Relaxed structures: HfWO4

One point defect at a time was put into HfWO4: O vacancy (site 3 of 4); O vacancy (site 4 of 4). The perfect cell has 24 atoms. Its lattice was held, and the atoms relaxed.

A neutral O vacancy (site 3 of 4) in HfWO4 (P21), 24-atom cell, relaxed in PBEsol (Quantum ESPRESSO):
23
Lattice="4.0404 0 5.0446 -5.0341 5.0059 0.1278 -5.0341 -5.0059 0.1278" pbc="T T T"
W -6.659 -2.133 0.356
W -6.575 2.746 0.388
O -4.897 1.603 0.637
O -3.129 -1.231 1.243
O -3.145 3.768 1.324
O -2.452 1.275 1.401
O -7.444 1.23 1.592
O -0.782 -1.674 2.017
O -5.787 -1.678 2.085
Hf -4.094 -2.78 2.346
Hf -4.108 2.252 2.443
Hf -1.943 -0.243 2.838
Hf -6.926 -0.254 3.064
O -0.228 0.858 3.134
O -5.276 0.895 3.388
O -3.593 -1.28 3.745
O 1.467 -1.254 3.76
O -2.879 1.24 4.032
O -2.885 -3.726 4.073
O -1.148 -0.937 4.644
O -1.141 4.146 4.733
W 0.53 0.286 4.903
W -4.432 0.279 5.108

A neutral O vacancy (site 4 of 4) in HfWO4 (P21), 24-atom cell, relaxed in PBEsol (Quantum ESPRESSO):
23
Lattice="4.0404 0 5.0446 -5.0341 5.0059 0.1278 -5.0341 -5.0059 0.1278" pbc="T T T"
W -6.526 -2.246 0.383
W -6.493 2.774 0.424
O -4.883 -3.387 0.606
O -4.906 1.623 0.618
O -3.053 -1.248 1.295
O -3.101 3.771 1.28
O -2.474 1.273 1.417
O -7.479 1.239 1.537
O -5.755 -1.609 2.13
Hf -4.077 -2.746 2.425
Hf -4.127 2.27 2.412
Hf -1.913 -0.268 2.85
Hf -6.991 -0.255 3.015
O -0.238 0.838 3.131
O -5.336 0.92 3.299
O 1.434 -1.244 3.783
O -3.574 -1.267 3.892
O -2.948 -3.758 4.039
O -2.957 1.207 3.999
O -1.124 -0.918 4.639
O -1.131 4.117 4.704
W 0.512 0.263 4.928
W -4.536 0.267 5.038
